Relaxed structures: Li3VO4

In Li3VO4, every V atom was replaced by P or Ta. Each began in the structure of Li3VO4, and the atoms and the lattice relaxed within its symmetry.

Li3VO4 (Pmn21), relaxed in PBEsol (VASP):
{"group": "Pmn2_1", "cell": {"a": 6.294, "b": 5.423, "c": 4.922}, "sites": [["Li", "2a", 0, 0.8331, 0.5109], ["Li", "4b", 0.2475, 0.6679, 0.0104], ["O", "2a", 0, 0.1725, 0.653], ["O", "2a", 0, 0.8685, 0.109], ["O", "4b", 0.225, 0.3198, 0.1105], ["V", "2a", 0, 0.1697, 0.0011]]}

Li3VO4 (Pmn21), relaxed in r2SCAN (our DFT code):
{"group": "Pmn2_1", "cell": {"a": 6.284, "b": 5.412, "c": 4.925}, "sites": [["Li", "2a", 0, 0.8326, 0.5102], ["Li", "4b", 0.2475, 0.6678, 0.0098], ["O", "2a", 0, 0.1726, 0.654], ["O", "2a", 0, 0.8687, 0.1092], ["O", "4b", 0.2247, 0.3198, 0.1109], ["V", "2a", 0, 0.1698, 0.0011]]}

Li3VO4 (Pmn21), relaxed in LDA (SIESTA):
{"group": "Pmn2_1", "cell": {"a": 6.25, "b": 5.388, "c": 4.799}, "sites": [["Li", "2a", 0, 0.8303, 0.5143], ["Li", "4b", 0.2468, 0.6668, 0.0141], ["O", "2a", 0, 0.1708, 0.6457], ["O", "2a", 0, 0.8656, 0.1082], ["O", "4b", 0.2262, 0.3199, 0.1092], ["V", "2a", 0, 0.1684, 0.0011]]}

Li3PO4 (Pmn21), held on the lattice of Li3VO4, relaxed in PBEsol (VASP):
{"group": "Pmn2_1", "cell": {"a": 6.294, "b": 5.423, "c": 4.923}, "sites": [["Li", "2a", 0, 0.8522, 0.5085], ["Li", "4b", 0.2471, 0.675, 0.0092], ["O", "2a", 0, 0.182, 0.6826], ["O", "2a", 0, 0.9029, 0.0989], ["O", "4b", 0.2037, 0.3116, 0.1039], ["P", "2a", 0, 0.1766, 0.9995]]}

Li3PO4 (Pmn21), held on the lattice of Li3VO4, relaxed in r2SCAN (our DFT code):
{"group": "Pmn2_1", "cell": {"a": 6.284, "b": 5.412, "c": 4.924}, "sites": [["Li", "2a", 0, 0.8521, 0.5084], ["Li", "4b", 0.2474, 0.6749, 0.0091], ["O", "2a", 0, 0.1821, 0.6843], ["O", "2a", 0, 0.9038, 0.0983], ["O", "4b", 0.2028, 0.3112, 0.1036], ["P", "2a", 0, 0.1767, 0.9994]]}

Li3PO4 (Pmn21), held on the lattice of Li3VO4, relaxed in LDA (SIESTA):
{"group": "Pmn2_1", "cell": {"a": 6.251, "b": 5.388, "c": 4.798}, "sites": [["Li", "2a", 0, 0.8488, 0.5117], ["Li", "4b", 0.2458, 0.6744, 0.0117], ["O", "2a", 0, 0.1818, 0.6738], ["O", "2a", 0, 0.9003, 0.0995], ["O", "4b", 0.2055, 0.3134, 0.1043], ["P", "2a", 0, 0.1764, 0.9988]]}
